Crystal record: ZrMoCu6 (Pmm2)

ZrMoCu6 was modelled from ZrMoNi6 (Pmm2; itself made from TaNi3 by substitution) by replacing Ni by Cu.

Method
PBE: plane-wave DFT (GPAW), gave the structure

Computing times, on virtual CPUs of a shared server
Method | k-points | One run
PBE (GPAW) | 8×7×8 | 3.5 min on 8 CPUs
LAK (VASP) | 8×7×8 | not given
One run is the wall time to compute the 8-atom cell from scratch, at fixed geometry with those k-points, plus any analysis of its bands, orbitals and charges, which differs between methods.

The density of states is a broadened average over interpolated bands, and can be 20% or more from the value at the Fermi level itself.

Structure
The crystal is orthorhombic (Pmm2). Its primitive cell in POSCAR format:
ZrMoCu6
1.0
4.3211 0 0
0 5.7517 0
0 0 4.4253
Cu Zr Mo
6 1 1
Direct
0.5 0 0.7131
0 0.5 0.3163
0 0.27 0.8184
0.5 0.2669 0.172
0 0.73 0.8184
0.5 0.7331 0.172
0 0 0.3198
0.5 0.5 0.67

Properties
Property | PBE
Formation energy (eV/atom) | 0.064
Volume per atom (Å³) | 13.75
Density of states at E_F (states/eV per atom) | 0.43

It has no band gap in PBE, and the states at the Fermi level are mainly Mo d and Cu d. The machine-learned potential SevenNet-l3i5 has no result, as it relaxes the crystal to another structure.

Stability
In PBE it is unstable against its elements.